Trigonal LiCaRuGa3 from first principles

This crystal was modelled from Ca2RuGa3 (R-3m) by replacing 50% of the Ca by Li in an ordered pattern.

Method
Our DFT code relaxed the cell in r2SCAN, with our DFT code's soft PAW datasets, plane waves to 500 eV, Gaussian smearing of 0.1 eV. A copy was also relaxed with the hybrid HSE06 (our DFT code), PBEsol (our DFT code) and the hybrid HISS+SOC (our DFT code).

Computing times, on virtual CPUs of a shared AMD EPYC server
Method | k-points | One run
r2SCAN (our DFT code) | 9×9×9 | 71 s on 1 CPU
PBEsol (our DFT code) | 9×9×9 | 52 s on 1 CPU
OFR2 (VASP) | 9×9×9 | not given
r2SCAN+SOC (our DFT code) | 9×9×9 | 2.6 min on 1 CPU
HSE06 (our DFT code) | 7×7×7 | 91 s on 4 CPUs
HISS+SOC (our DFT code) | 7×7×7 | 4.1 min on 16 CPUs
PBEsol+DMFT (w2dynamics) | 10×10×10 | not given
One run is the wall time to compute the 6-atom cell from scratch, at fixed geometry with those k-points, plus any analysis of its bands, orbitals and charges, which differs between methods. DMFT's k-points and times are for primitive cells, which can have fewer atoms, and one run covers its bands and all the iterations of its loop.

HSE06 tends to make a metal's bands too wide and its moments too large, so a GGA is often nearer to measurement. HISS+SOC tends to make a metal's bands too wide and its moments too large, so a GGA is often nearer to measurement. HISS is a doubly range-separated hybrid on PBE, with exact exchange only at middle range. The density of states is a broadened average over interpolated bands, and can be 20% or more from the value at the Fermi level itself. The k-mesh alone can make changes of about 3% in the density of states, so its trend here is hardly resolved.

Structure
The crystal is trigonal, R3m (No. 160, hexagonal axes), with a = 5.444 Å, c = 12.286 Å. Its sites are Ca 3a (0, 0, 0.3744); Li 3a (0, 0, 0.6363); Ga 9b (0.3379, 0.1689, 0.1636); Ru 3a (0, 0, 0.9984).

Stability
At 0 K, r2SCAN finds no imaginary vibration at the zone centre.

Properties
Property | r2SCAN | HSE06 | PBEsol | HISS+SOC
Formation energy (eV/atom) | −0.404 | −0.399 | −0.376 | n/a
Volume per atom (Å³) | 17.52 | 17.62 | 17.22 | 17.42
Bulk modulus (GPa) | n/a | 84 | 85 | n/a
Density of states at E_F (states/eV per atom) | 0.58 | 0.46 | 0.62 | 0.38
Shear modulus (GPa) | n/a | 36 | 40 | n/a
Debye temperature from elasticity (K) | n/a | 324 | 341 | n/a
Highest phonon at Γ (cm⁻¹) | 347 | 360 | 348 | n/a

It has no band gap in r2SCAN, and the states at the Fermi level are mainly Ga p and Ru d. It has none in HSE06 or HISS+SOC either. Dynamical mean-field theory (PBEsol+DMFT in w2dynamics; U = 4.7 eV and J = 0.62 eV on Ru d) describes the paramagnet at 600 K. Such results depend on U and J. The paramagnet is a Fermi liquid. It has a mass enhancement of 1.1 and no large unscreened d moment.